Relaxed structures: K2CO3

In K2CO3, every C atom was replaced by Si or Ge. Each began in the structure of K2CO3, and the atoms and the lattice relaxed within its symmetry.

K2CO3 (C2/c), relaxed in PBE (Quantum ESPRESSO):
{"group": "C2/c", "cell": {"a": 5.672, "b": 10.089, "c": 6.957, "beta": 99.6}, "sites": [["C", "4e", 0, 0.3315, 0.75], ["K", "4a", 0, 0, 0], ["K", "4e", 0, 0.3351, 0.25], ["O", "4e", 0, 0.2024, 0.75], ["O", "8f", 0.1759, 0.3958, 0.6941]]}

K2SiO3 (C2/c), relaxed in PBE (Quantum ESPRESSO):
{"group": "C2/c", "cell": {"a": 5.977, "b": 11.033, "c": 7.088, "beta": 105.51}, "sites": [["K", "4a", 0, 0, 0], ["K", "4e", 0, 0.3459, 0.25], ["O", "4e", 0, 0.181, 0.75], ["O", "8f", 0.1847, 0.3958, 0.6677], ["Si", "4e", 0, 0.3249, 0.75]]}

K2SiO3 (C2/c), held on the lattice of K2CO3, relaxed in PBE (Quantum ESPRESSO):
{"group": "C2/c", "cell": {"a": 5.672, "b": 10.089, "c": 6.958, "beta": 99.59}, "sites": [["K", "4a", 0, 0, 0], ["K", "4e", 0, 0.3431, 0.25], ["O", "4e", 0, 0.1752, 0.75], ["O", "8f", 0.1992, 0.4071, 0.6654], ["Si", "4e", 0, 0.3303, 0.75]]}
